Monoclinic C10H10Br2N2Pd from first principles

C10H10Br2N2Pd was modelled from C10H10I2N2Pd (C2/m) by replacing I by Br.

How was it computed?
r2SCAN+rVV10: meta-GGA DFT (our DFT code), gave the structure
HSE06: hybrid DFT (our DFT code), at the r2SCAN+rVV10 geometry
rVV10: plane-wave DFT (our DFT code), relaxed for itself

Computing times, on virtual CPUs of a shared AMD EPYC server
Method | k-points | One run
r2SCAN+rVV10 (our DFT code) | 3×3×4 | 32 s on 2 CPUs
rVV10 (our DFT code) | 3×3×4 | 57 s on 1 CPU
mBEEF (VASP) | 3×3×4 | not given
r2SCAN+SOC (our DFT code) | 3×3×4 | 70 s on 2 CPUs
revM06 (VASP) | 2×2×2 | not given
HSE06 (our DFT code) | 2×2×3 | 1.9 min on 1 CPU
HSE06+BSE (VASP) | 4×4×5 | not given
One run is the wall time to compute the 25-atom cell from scratch, at fixed geometry with those k-points, plus any analysis of its bands, orbitals and charges, which differs between methods. Semilocal runs correct the energies, forces and stresses of HSE06 (our DFT code) for a coarse k-mesh, and a single run's time leaves them out. The time of a method with +BSE in its name includes its semilocal bands and screening, but not the run whose gap it borrows.

The formation energy's elemental references include the Br2 molecule and diamond-cubic C. The HSE06 k-mesh is coarse, which can put its gap about 0.05 eV off.

Where are the atoms?
data_C10H10Br2N2Pd
_symmetry_space_group_name_H-M 'C2/m'
_symmetry_Int_Tables_number 12
_cell_length_a 7.352
_cell_length_b 14.632
_cell_length_c 5.446
_cell_angle_alpha 90
_cell_angle_beta 92.85
_cell_angle_gamma 90
loop_
_atom_site_label
_atom_site_fract_x
_atom_site_fract_y
_atom_site_fract_z
H1 0.1173 0.1416 0.1646
H2 0.1261 0.3135 0.1538
H3 0 0.4003 0.5
C1 0.0657 0.1832 0.3107
C2 0.0686 0.2778 0.3058
C3 0 0.3262 0.5
N1 0 0.1373 0.5
Pd1 0 0 0.5
Br1 0.764 0 0.1613

Pd has 2 Br at 2.47 and 2 N at 2.01 Å.

What does the calculation predict?
Band gap (eV): r2SCAN+rVV10 gives 2.26, HSE06 gives 3.45, rVV10 gives 1.77
Formation energy (eV/atom): r2SCAN+rVV10 gives −0.137, rVV10 gives −0.168
Volume per atom (Å³): r2SCAN+rVV10 gives 11.70, rVV10 gives 11.80

In r2SCAN+rVV10 the gap is indirect; the valence edge is mainly Br p and Pd d; the conduction edge is mainly Pd d and Br p. revM06 typically makes a semiconductor's gap 1.3 eV too wide. The hybrid revM06 in the program VASP disagrees on the band gap, giving 5.36 eV. Excitons were added by the Bethe-Salpeter equation (HSE06+BSE, in VASP), on r2SCAN bands moved rigidly to the gap of HSE06. In tests, such excitons' binding energies lay 10 to 90% above those of published calculations. The ions are held still. In a polar crystal their screening weakens the real binding, at times severalfold if it is well under 1 eV. In HSE06+BSE, the lowest direct exciton's binding energy is 2.30 eV. The binding energy counts from the smallest direct gap, and that exciton is dark or weak.